Relaxed structures: CaAlGeH

In CaAlGeH, every Al atom was replaced by Ga or In. Each began in the structure of CaAlGeH, and the atoms and the lattice relaxed within its symmetry.

CaAlGeH (P3m1), relaxed in PBEsol (Quantum ESPRESSO):
{"group": "P3m1", "cell": {"a": 4.141, "c": 4.604}, "sites": [["Al", "1b", "1/3", "2/3", 0.4561], ["Ca", "1a", 0, 0, 0.002], ["Ge", "1c", "2/3", "1/3", 0.5729], ["H", "1b", "1/3", "2/3", 0.0755]]}

CaAlGeH (P3m1), relaxed in r2SCAN+D3(BJ) (GPAW):
{"group": "P3m1", "cell": {"a": 4.137, "c": 4.712}, "sites": [["Al", "1b", "1/3", "2/3", 0.4521], ["Ca", "1a", 0, 0, 0.9966], ["Ge", "1c", "2/3", "1/3", 0.5713], ["H", "1b", "1/3", "2/3", 0.0866]]}

CaAlGeH (P3m1), relaxed in PBE0 (VASP):
{"group": "P3m1", "cell": {"a": 4.15, "c": 4.737}, "sites": [["Al", "1b", "1/3", "2/3", 0.4522], ["Ca", "1a", 0, 0, 0.9982], ["Ge", "1c", "2/3", "1/3", 0.5696], ["H", "1b", "1/3", "2/3", 0.0865]]}

CaAlGeH (P3m1), relaxed in HSE06 (VASP):
{"group": "P3m1", "cell": {"a": 4.156, "c": 4.763}, "sites": [["Al", "1b", "1/3", "2/3", 0.4518], ["Ca", "1a", 0, 0, 0.9971], ["Ge", "1c", "2/3", "1/3", 0.5698], ["H", "1b", "1/3", "2/3", 0.0878]]}

CaGaGeH (P3m1), relaxed in r2SCAN+D3(BJ) (GPAW):
{"group": "P3m1", "cell": {"a": 4.102, "c": 4.73}, "sites": [["Ca", "1a", 0, 0, 0.0069], ["Ga", "1b", "1/3", "2/3", 0.445], ["Ge", "1c", "2/3", "1/3", 0.5792], ["H", "1b", "1/3", "2/3", 0.0754]]}

CaGaGeH (P3m1), relaxed in PBE0 (VASP):
{"group": "P3m1", "cell": {"a": 4.124, "c": 4.773}, "sites": [["Ca", "1a", 0, 0, 0.0053], ["Ga", "1b", "1/3", "2/3", 0.4436], ["Ge", "1c", "2/3", "1/3", 0.5769], ["H", "1b", "1/3", "2/3", 0.0807]]}

CaGaGeH (P3m1), relaxed in HSE06 (VASP):
{"group": "P3m1", "cell": {"a": 4.13, "c": 4.795}, "sites": [["Ca", "1a", 0, 0, 0.0047], ["Ga", "1b", "1/3", "2/3", 0.4434], ["Ge", "1c", "2/3", "1/3", 0.5767], ["H", "1b", "1/3", "2/3", 0.0817]]}

CaInGeH (P3m1), relaxed in PBEsol (Quantum ESPRESSO):
{"group": "P3m1", "cell": {"a": 4.315, "c": 4.848}, "sites": [["Ca", "1a", 0, 0, 0.9859], ["Ge", "1c", "2/3", "1/3", 0.6175], ["H", "1b", "1/3", "2/3", 0.0549], ["In", "1b", "1/3", "2/3", 0.4482]]}

CaInGeH (P3m1), relaxed in r2SCAN+D3(BJ) (GPAW):
{"group": "P3m1", "cell": {"a": 4.315, "c": 4.931}, "sites": [["Ca", "1a", 0, 0, 0.9825], ["Ge", "1c", "2/3", "1/3", 0.611], ["H", "1b", "1/3", "2/3", 0.0644], ["In", "1b", "1/3", "2/3", 0.4486]]}

CaInGeH (P3m1), relaxed in PBE0 (VASP):
{"group": "P3m1", "cell": {"a": 4.34, "c": 4.978}, "sites": [["Ca", "1a", 0, 0, 0.9812], ["Ge", "1c", "2/3", "1/3", 0.6093], ["H", "1b", "1/3", "2/3", 0.0665], ["In", "1b", "1/3", "2/3", 0.4495]]}

CaGaGeH (P3m1), held on the lattice of CaAlGeH, relaxed in r2SCAN (VASP):
{"group": "P3m1", "cell": {"a": 4.146, "c": 4.763}, "sites": [["Ca", "1a", 0, 0, 0.0041], ["Ga", "1b", "1/3", "2/3", 0.4431], ["Ge", "1c", "2/3", "1/3", 0.5773], ["H", "1b", "1/3", "2/3", 0.0821]]}

CaGaGeH (P3m1), held on the lattice of CaAlGeH, relaxed in PBEsol (Quantum ESPRESSO):
{"group": "P3m1", "cell": {"a": 4.141, "c": 4.604}, "sites": [["Ca", "1a", 0, 0, 0.0098], ["Ga", "1b", "1/3", "2/3", 0.445], ["Ge", "1c", "2/3", "1/3", 0.5833], ["H", "1b", "1/3", "2/3", 0.0683]]}

CaGaGeH (P3m1), held on the lattice of CaAlGeH, relaxed in r2SCAN+D3(BJ) (GPAW):
{"group": "P3m1", "cell": {"a": 4.137, "c": 4.712}, "sites": [["Ca", "1a", 0, 0, 0.0069], ["Ga", "1b", "1/3", "2/3", 0.4457], ["Ge", "1c", "2/3", "1/3", 0.5791], ["H", "1b", "1/3", "2/3", 0.0748]]}

CaGaGeH (P3m1), held on the lattice of CaAlGeH, relaxed in PBE0 (VASP):
{"group": "P3m1", "cell": {"a": 4.15, "c": 4.736}, "sites": [["Ca", "1a", 0, 0, 0.0057], ["Ga", "1b", "1/3", "2/3", 0.4442], ["Ge", "1c", "2/3", "1/3", 0.5773], ["H", "1b", "1/3", "2/3", 0.0793]]}

CaGaGeH (P3m1), held on the lattice of CaAlGeH, relaxed in HSE06 (VASP):
{"group": "P3m1", "cell": {"a": 4.156, "c": 4.762}, "sites": [["Ca", "1a", 0, 0, 0.005], ["Ga", "1b", "1/3", "2/3", 0.444], ["Ge", "1c", "2/3", "1/3", 0.577], ["H", "1b", "1/3", "2/3", 0.0805]]}
